Orthorhombic CdZnGeO4 from first principles

This crystal was modelled from CdZnSnO4 (Pmc21; itself made from Cd2SnO4 by substitution) by replacing Sn by Ge.

Method
Structure relaxed by PBEsol in the program VASP. Also run on that structure: the hybrid HSE06@PBE (GPAW). Relaxed separately: the machine-learned potential CHGNet 0.3.0.

Computing times, on virtual CPUs of a shared server
Method | k-points | One run
PBEsol (VASP) | 11×7×4 | not given
HSE06@PBE (GPAW) | 6×4×2 | 11 min on 8 CPUs
CHGNet 0.3.0 | n/a | under 1 s on 1 CPU
One run is the wall time to compute the 14-atom cell from scratch, at fixed geometry with those k-points, plus any analysis of its bands, orbitals and charges, which differs between methods.

Structure
The crystal is orthorhombic (Pmc21). Its primitive cell in POSCAR format:
CdZnGeO4
1.0
2.9656 0 0
0 5.2586 0
0 0 9.5673
O Zn Cd Ge
8 2 2 2
Direct
0 0.862 0.8137
0 0.589 0.1792
0 0.411 0.6792
0 0.138 0.3137
0.5 0.0242 0.5498
0.5 0.4816 0.462
0.5 0.9758 0.0498
0.5 0.5184 0.962
0.5 0.6957 0.6739
0.5 0.3043 0.1739
0.5 0.8084 0.321
0.5 0.1916 0.821
0 0.7411 0.0005
0 0.2589 0.5005

Zn has 6 O at 2.10 to 2.32 Å; Cd has 6 O at 2.18 to 2.47 Å; Ge has 6 O at 1.89 to 1.99 Å.

Properties
Property | Method and value
Band gap (eV) | PBEsol gives 0.96, HSE06@PBE gives 2.64
Formation energy (eV/atom) | PBEsol gives −1.469
Volume per atom (Å³) | PBEsol gives 10.66, CHGNet 0.3.0 gives 11.11
Harmonic-mean electron mass (m_e) | PBEsol gives 0.171
Harmonic-mean hole mass (m_e) | PBEsol gives 1.74

In PBEsol the gap is direct; the valence edge is mainly O p.

Stability
At 0 K, CHGNet 0.3.0 finds it unstable against strain.